Computed properties of V3WS4Se4 (P-6m2)

This crystal was modelled from Mo3ReS4Se4 (P-6m2; itself made from MoS2 by substitution) by replacing Mo by V, then replacing Re by W.

Method
GPAW relaxed the cell in PBE+D3(BJ), with GPAW's PBE PAW data sets, plane waves to 550 eV, Gaussian smearing of 0.1 eV, D3(BJ) dispersion. That geometry also served for LDA (Quantum ESPRESSO).

Computing times, on virtual CPUs of a shared server
Method | k-points | One run
PBE+D3(BJ) (GPAW) | 12×12×2 | 4.9 min on 8 CPUs
LDA (Quantum ESPRESSO) | 12×12×2 | not given
HSE06 (VASP) | 7×7×1 | not given
One run is the wall time to compute the 12-atom cell from scratch, at fixed geometry with those k-points, plus any analysis of its bands, orbitals and charges, which differs between methods.

The density of states is a broadened average over interpolated bands, and can be 20% or more from the value at the Fermi level itself. The formation energy's elemental references include the S8 molecule. The spins were started parallel, and another order may lie lower.

Structure
The crystal is hexagonal, P-6m2 (No. 187), with a = 3.212 Å, c = 24.297 Å. Its sites are S 2i (2/3, 1/3, 0.1861), 2h (1/3, 2/3, 0.4360); Se 2h (1/3, 2/3, 0.0667), 2i (2/3, 1/3, 0.3129); V 1e (2/3, 1/3, 0), 2h (1/3, 2/3, 0.2446); W 1f (2/3, 1/3, 1/2).

Properties
Property | PBE+D3(BJ) | LDA
Formation energy (eV/atom) | −0.832 | n/a
Spin moment per atom (μB) | 0.20 | 0.14
Volume per atom (Å³) | 18.09 | n/a
Density of states within 0.4 eV of E_F (states/eV per atom) | 0.37 | 0.52

It has no band gap in PBE+D3(BJ), and the states at the Fermi level are mainly V d.